Relaxed structures: Ti2NbCN2

The amount of P in Ti2NbCN2 was varied, by putting it in place of one N atom in cells of 30 and 12 atoms. In each cell the atoms and the lattice relaxed.

P substituting for N in Ti2NbCN2 (Immm), 10% P, relaxed in PBEsol (VASP):
30
Lattice="4.6005 2.1688 -4.6288 4.6005 2.1688 4.6288 6.1363 -4.3426 0" pbc="T T T"
Ti 4.6 2.16 -3.113
N 7.672 -0.058 -3.043
N 6.104 -2.159 -1.645
N 9.203 -2.173 -1.582
N 6.165 2.155 -1.645
N 9.23 2.151 -1.573
Ti 3.07 0.012 -1.521
Ti 6.135 -0.002 -1.52
Ti 9.2 -0.016 -1.521
Ti 12.164 0.024 -1.42
Nb 7.53 -2.155 -0.079
Nb 4.74 2.151 -0.079
Nb 4.625 -2.172 -0.01
C 1.571 -0.001 0.025
C 4.609 -0.012 -0.012
C 7.661 0.008 -0.012
C 10.698 -0.003 0.025
C 13.804 -0.004 0.012
Nb 7.644 2.168 -0.01
Nb 10.735 2.167 -0.005
Ti 3.071 -0.16 1.527
Ti 6.135 -0.002 1.502
Ti 12.271 0.004 1.516
Ti 9.199 0.156 1.527
N 6.116 -2.17 1.605
P 9.203 -2.173 1.597
N 6.153 2.166 1.605
N 9.198 2.223 1.585
N 7.64 0.014 3.056
Ti 4.706 2.141 3.209

P substituting for N in Ti2NbCN2 (Immm), 25% P, relaxed in PBEsol (VASP):
12
Lattice="3.1341 4.4187 0 -3.1228 4.4107 0 -1.567 -2.2093 4.7209" pbc="T T T"
C -1.559 4.413 0.03
Ti -3.084 4.246 1.53
Ti -0.033 4.58 1.53
P 0.003 2.207 1.607
N 0.008 6.622 1.668
N -1.559 4.413 2.998
N -1.564 -0.002 3.152
Ti -1.655 2.077 3.273
Ti -1.462 6.748 3.273
Nb -2.949 4.427 4.634
Nb -0.168 4.398 4.634
C 0.003 2.207 4.718
